Orthorhombic ScRu2CP from first principles

This crystal was derived from ScFe2CP (Cmcm) by replacing Fe by Ru.

Structure relaxed by r2SCAN in the program VASP. Also run on that structure: vdW-DF2 (VASP). Relaxed separately: PBEsol (VASP) and the machine-learned potential PET-OMat-S.

Computing times, on virtual CPUs of a shared Intel Xeon server
Method | k-points | One run
r2SCAN (VASP) | 9×9×5 | not given
r2SCAN (GPAW) | 9×9×5 | 12 min on 8 CPUs
PBEsol (VASP) | 9×9×5 | not given
vdW-DF2 (VASP) | 9×9×5 | not given
PET-OMat-S | n/a | under 1 s on 1 CPU
PBEsol+DMFT (w2dynamics) | 10×10×6 | not given
One run is the wall time to compute the 10-atom cell from scratch, at fixed geometry with those k-points, plus any analysis of its bands, orbitals and charges, which differs between methods. DMFT's k-points and times are for primitive cells, which can have fewer atoms, and one run covers its bands and all the iterations of its loop.

The formation energy's elemental references include diamond-cubic C and orthorhombic P. vdW-DF2 is the second nonlocal van der Waals functional, made for molecules. The density of states is a broadened average over interpolated bands, and can be 20% or more from the value at the Fermi level itself.

The crystal is orthorhombic (Cmcm). Its primitive cell in POSCAR format:
ScRu2CP
1.0
1.794 -5.6169 0
1.794 5.6169 0
0 0 6.8406
C P Sc Ru
2 2 2 4
Direct
0 0 0
0 0 0.5
0.2654 0.7346 0.25
0.7346 0.2654 0.75
0.5346 0.4654 0.25
0.4654 0.5346 0.75
0.8383 0.1617 0.0494
0.1617 0.8383 0.9506
0.1617 0.8383 0.5494
0.8383 0.1617 0.4506

Formation energy (eV/atom): r2SCAN gives −0.712, PBEsol gives −0.638, PET-OMat-S gives −0.613
Volume per atom (Å³): r2SCAN gives 13.79, PBEsol gives 13.55, PET-OMat-S gives 13.90
Bulk modulus (GPa): PET-OMat-S gives 186
Density of states within 0.4 eV of E_F (states/eV per atom): r2SCAN gives 0.38, PBEsol gives 0.41, vdW-DF2 gives 0.44

It has no band gap in r2SCAN, and the states at the Fermi level are mainly Ru d. Dynamical mean-field theory (PBEsol+DMFT in w2dynamics; U = 4.7 eV and J = 0.62 eV on Ru d; a static U of 2 eV on P p) describes the paramagnet at 600 K. Such results depend on U and J, and some true Mott insulators stay metals. The paramagnet is a Fermi liquid. It has a mass enhancement of 1.1 and no large unscreened d moment.

At 0 K, PET-OMat-S finds no imaginary vibration in a supercell of 80 atoms.